Computed properties of Cu2CdTiSe2Te2 (Fmm2)

This crystal was derived from Cu2CdSnSe2Te2 (Fmm2) by replacing Sn by Ti.

VASP relaxed the cell in r2SCAN, with PBE PAW potentials (Ti_sv, Cu, Se, Cd, Te), a 500 eV cutoff, Gaussian smearing of 0.1 eV. That geometry also served for the hybrid HSE06 (VASP). A copy was also relaxed with PBEsol (GPAW) and the machine-learned potential PET-MAD-S 1.6.

Computing times, on virtual CPUs of a shared Intel Xeon server
Method | k-points | One run
r2SCAN (VASP) | 7×7×7 | not given
r2SCAN (GPAW) | 7×7×7 | 6.8 min on 8 CPUs
PBEsol (GPAW) | 7×7×7 | 3.4 min on 4 CPUs
mTASK (VASP) | 7×7×7 | not given
HSE06 (VASP) | 4×4×4 | not given
PET-MAD-S 1.6 | n/a | under 1 s on 1 CPU
One run is the wall time to compute the 8-atom cell from scratch, at fixed geometry with those k-points, plus any analysis of its bands, orbitals and charges, which differs between methods.

Spin-orbit coupling is left out of the properties listed below, though the crystal holds Te.

Orthorhombic, Fmm2 (No. 42), with a = 8.419 Å, b = 8.452 Å, c = 11.695 Å
Cu 8b (1/4, 1/4, 0.4977)
Se 8c (0, 0.236, 0.3941)
Cd 4a (0, 0, 0.7658)
Ti 4a (0, 0, 0.2759)
Te 8d (0.231, 0, 0.1245)

Ti has 2 Se at 2.43 and 2 Te at 2.63 Å; Cd has 2 Se at 2.69 and 2 Te at 2.81 Å; Cu has 2 Se at 2.43 and 2 Te at 2.59 Å.

Property | Method and value
Band gap (eV) | r2SCAN gives 0.42, HSE06 gives 1.06, PBEsol gives 0.19
Formation energy (eV/atom) | r2SCAN gives −0.542, PBEsol gives −0.382, PET-MAD-S 1.6 gives −0.553
Volume per atom (Å³) | r2SCAN gives 26.01, PBEsol gives 25.17, PET-MAD-S 1.6 gives 25.92
Bulk modulus (GPa) | PET-MAD-S 1.6 gives 58
Harmonic-mean electron mass (m_e) | r2SCAN gives 0.800
Harmonic-mean hole mass (m_e) | r2SCAN gives 0.63

In r2SCAN the gap is indirect; the valence edge is mainly Cu d and Te p; the conduction edge is mainly Ti d.

At 0 K, PET-MAD-S 1.6 finds no imaginary vibration in a supercell of 64 atoms.